Relaxed structures: SrMn2F6

In SrMn2F6, one Mn atom in 8 was replaced by Cr, Zn or Au. All runs used one cell of 36 atoms, in which the atoms and the lattice relaxed.

SrMn2F6 (C2/m), spin-polarized, not the ground state, relaxed in r2SCAN:
{"group": "C2/m", "cell": {"a": 10.768, "b": 4.082, "c": 7.472, "beta": 120.5}, "sites": [["F", "4i", 0.0177, 0, 0.6875], ["F", "4i", 0.1496, 0.5, 0.1034], ["F", "4i", 0.2311, 0.5, 0.6031], ["Mn", "4i", 0.1752, 0, 0.6042], ["Sr", "2a", 0, 0, 0]]}

Cr substituting for Mn in SrMn2F6 (C2/m), 1 in 8, spin-polarized, not the ground state, relaxed in r2SCAN:
36
Lattice="0 -8.2128 0 3.747 -4.1064 -6.4477 7.0214 4.1064 6.3254" pbc="T T T"
F 5.185 -8.213 -4.04
Mn 5.784 -10.27 -3.876
Mn 5.784 -6.156 -3.876
F 5.066 -4.106 -3.703
Cr 3.267 -4.106 -2.672
Mn 3.353 -8.213 -2.576
F 4.102 -6.284 -2.525
F 4.102 -1.928 -2.525
F 1.347 -8.213 -2.067
F 6.808 -6.16 -2.024
F 1.388 -4.106 -2.048
F 6.808 -2.053 -2.024
F 4.022 -4.106 -0.86
F 9.652 -6.101 -0.778
F 9.652 -2.112 -0.778
F 3.987 -8.213 -0.613
Sr 5.263 -6.165 -0.124
Sr 5.263 -2.048 -0.124
Sr 0.15 -4.106 0.072
F 6.519 0 0.544
F 6.419 -4.106 0.603
F 1.282 -6.248 0.686
F 1.282 -1.965 0.686
F 9.4 -4.106 1.856
F 9.397 0 1.874
F 4.029 -6.126 1.976
F 4.029 -2.086 1.976
Mn 7.381 -4.106 2.392
Mn 7.338 0 2.398
F 6.828 -6.158 2.466
F 6.828 -2.055 2.466
F 5.6 0 3.717
Mn 5.049 -2.051 3.825
Mn 5.049 2.051 3.825
F 5.637 -4.106 3.851
Sr 7.033 -4.106 6.267

Cr substituting for Mn in SrMn2F6 (C2/m), 1 in 8, spin-polarized, not the ground state, relaxed in PBEsol:
36
Lattice="0 -8.2021 0 3.7683 -4.101 -6.4064 7.0045 4.101 6.252" pbc="T T T"
F 5.2 -8.202 -4.059
Mn 5.794 -10.251 -3.867
Mn 5.794 -6.153 -3.867
F 5.054 -4.101 -3.674
Cr 3.281 -4.101 -2.665
Mn 3.358 -8.202 -2.552
F 4.137 -6.297 -2.497
F 4.137 -1.905 -2.497
F 1.356 -8.202 -2.045
F 6.826 -6.147 -2.029
F 1.422 -4.101 -2.024
F 6.826 -2.055 -2.029
F 4.052 -4.101 -0.876
F 9.653 -6.091 -0.802
F 9.653 -2.111 -0.802
F 4.003 -8.202 -0.602
Sr 5.276 -6.16 -0.142
Sr 5.276 -2.043 -0.142
Sr 0.136 -4.101 0.07
F 6.526 0 0.516
F 6.418 -4.101 0.578
F 1.254 -6.249 0.678
F 1.254 -1.953 0.678
F 9.392 -4.101 1.813
F 9.383 0 1.829
F 4.013 -6.121 1.936
F 4.013 -2.081 1.936
Mn 7.381 -4.101 2.349
F 6.808 -6.15 2.408
F 6.808 -2.052 2.408
Mn 7.333 0 2.36
F 5.619 0 3.688
F 5.638 -4.101 3.818
Mn 5.036 -2.048 3.772
Mn 5.036 2.048 3.772
Sr 6.996 -4.101 6.185

Zn substituting for Mn in SrMn2F6 (C2/m), 1 in 8, spin-polarized, not the ground state, relaxed in r2SCAN:
36
Lattice="0 -8.1438 0 3.705 -4.0719 -6.4779 6.985 4.0719 6.3803" pbc="T T T"
Mn 5.692 -10.186 -3.926
F 5.105 -8.144 -3.922
Mn 5.692 -6.102 -3.926
F 5.108 -4.072 -3.878
Mn 3.32 -8.144 -2.611
F 3.869 -6.075 -2.638
Zn 3.361 -4.072 -2.605
F 3.869 -2.069 -2.638
F 6.68 -6.124 -2.062
F 6.68 -2.02 -2.062
F 1.328 -8.144 -2.037
F 1.437 -4.072 -2.028
F 4.133 -4.072 -0.806
F 4.119 -8.144 -0.741
F 9.474 -6.114 -0.738
F 9.474 -2.03 -0.738
Sr 5.316 -6.111 -0.053
Sr 5.316 -2.033 -0.053
Sr 0.034 -4.072 -0.024
Sr 0.012 0 0.008
F 6.514 -4.072 0.614
F 6.554 0 0.63
F 1.248 -6.113 0.654
F 1.248 -2.03 0.654
F 9.339 -4.072 1.894
F 3.996 -6.129 1.991
F 3.996 -2.015 1.991
F 9.406 0 1.972
F 6.763 -6.114 2.511
Mn 7.341 -4.072 2.472
F 6.763 -2.03 2.511
Mn 7.391 0 2.495
F 5.56 -4.072 3.828
Mn 4.983 -2.031 3.86
F 5.628 0 3.881
Mn 4.983 2.031 3.86

Zn substituting for Mn in SrMn2F6 (C2/m), 1 in 8, spin-polarized, not the ground state, relaxed in PBEsol:
36
Lattice="0 -8.1269 0 3.7312 -4.0635 -6.4345 6.9764 4.0635 6.3044" pbc="T T T"
Mn 5.716 -10.164 -3.911
F 5.111 -8.127 -3.922
Mn 5.716 -6.09 -3.911
F 5.112 -4.063 -3.878
Mn 3.335 -8.127 -2.597
F 3.901 -6.066 -2.612
Zn 3.372 -4.063 -2.591
F 3.901 -2.06 -2.612
F 6.707 -6.108 -2.06
F 6.707 -2.019 -2.06
F 1.348 -8.127 -2.018
F 1.443 -4.063 -2.011
F 9.504 -6.1 -0.763
F 4.147 -4.063 -0.794
F 9.504 -2.027 -0.763
F 4.142 -8.127 -0.747
Sr 5.327 -6.097 -0.068
Sr 5.327 -2.03 -0.068
Sr 0.034 -4.063 -0.021
Sr 0.01 0 0.007
F 1.239 -6.102 0.643
F 6.52 -4.063 0.586
F 1.239 -2.025 0.643
F 6.554 0 0.601
F 9.34 -4.063 1.846
F 9.397 0 1.915
F 3.988 -6.114 1.956
F 3.988 -2.013 1.956
Mn 7.348 -4.063 2.429
Mn 7.391 0 2.449
F 6.75 -6.101 2.45
F 6.75 -2.026 2.45
F 5.573 -4.063 3.796
Mn 4.978 -2.028 3.811
F 5.634 0 3.841
Mn 4.978 2.028 3.811

Au substituting for Mn in SrMn2F6 (C2/m), 1 in 8, spin-polarized, not the ground state, relaxed in r2SCAN:
36
Lattice="0 -8.0332 0 4.008 -4.0166 -6.3504 7.3523 4.0166 6.1371" pbc="T T T"
Sr 4.085 -8.033 -6.066
F 6.06 -8.033 -4.296
Mn 6.269 -10.048 -3.897
Mn 6.269 -6.018 -3.897
F 6.334 -4.017 -3.752
Au 3.387 -4.017 -2.727
F 4.672 -9.6 -2.544
F 4.672 -6.466 -2.544
Mn 3.378 -8.033 -2.27
F 7.275 -6.144 -2.089
F 7.275 -1.889 -2.089
F 1.339 -8.033 -1.901
F 4.478 -4.017 -1.002
F 10.08 -5.872 -0.86
F 10.08 -2.161 -0.86
F 4.154 -8.033 -0.393
Sr 11.107 -8.033 -0.261
Sr 5.647 -6.04 -0.206
Sr 5.647 -1.993 -0.206
F 6.885 -4.017 0.498
F 6.926 0 0.461
F 1.079 -6.215 0.869
F 1.079 -1.818 0.869
F 9.594 0 1.698
F 4.263 -5.834 1.818
F 4.263 -2.2 1.818
F 9.859 -4.017 1.939
F 7.103 -5.998 2.34
Mn 7.784 -4.017 2.32
F 7.103 -2.035 2.34
Mn 7.574 0 2.345
F 5.556 0 3.232
Mn 5.237 -2.004 3.649
Mn 5.237 2.004 3.649
F 5.937 -4.017 3.763
F 8.16 0 4.198

Au substituting for Mn in SrMn2F6 (C2/m), 1 in 8, spin-polarized, not the ground state, relaxed in PBEsol:
36
Lattice="0 -8.0341 0 4.0267 -4.017 -6.3329 7.3033 4.017 6.0676" pbc="T T T"
Sr 4.096 -8.034 -6.048
F 6.049 -8.034 -4.318
Mn 6.259 -10.052 -3.906
Mn 6.259 -6.016 -3.906
F 6.335 -4.017 -3.778
Au 3.411 -4.017 -2.749
F 4.669 -9.592 -2.542
F 4.669 -6.476 -2.542
Mn 3.383 -8.034 -2.28
F 7.268 -6.137 -2.1
F 7.268 -1.897 -2.1
F 1.347 -8.034 -1.903
F 4.484 -4.017 -1.028
F 10.061 -5.879 -0.918
F 10.061 -2.155 -0.918
F 4.153 -8.034 -0.416
Sr 11.091 -8.034 -0.321
Sr 5.63 -6.045 -0.23
Sr 5.63 -1.989 -0.23
F 6.886 0 0.45
F 6.846 -4.017 0.474
F 1.059 -6.209 0.842
F 1.059 -1.825 0.842
F 9.576 0 1.625
F 4.251 -5.841 1.795
F 4.251 -2.193 1.795
F 9.811 -4.017 1.873
F 7.08 -5.997 2.301
Mn 7.746 -4.017 2.271
F 7.08 -2.037 2.301
Mn 7.555 0 2.318
F 5.526 0 3.221
Mn 5.2 -2.001 3.603
Mn 5.2 2.001 3.603
F 5.881 -4.017 3.719
F 8.142 0 4.157
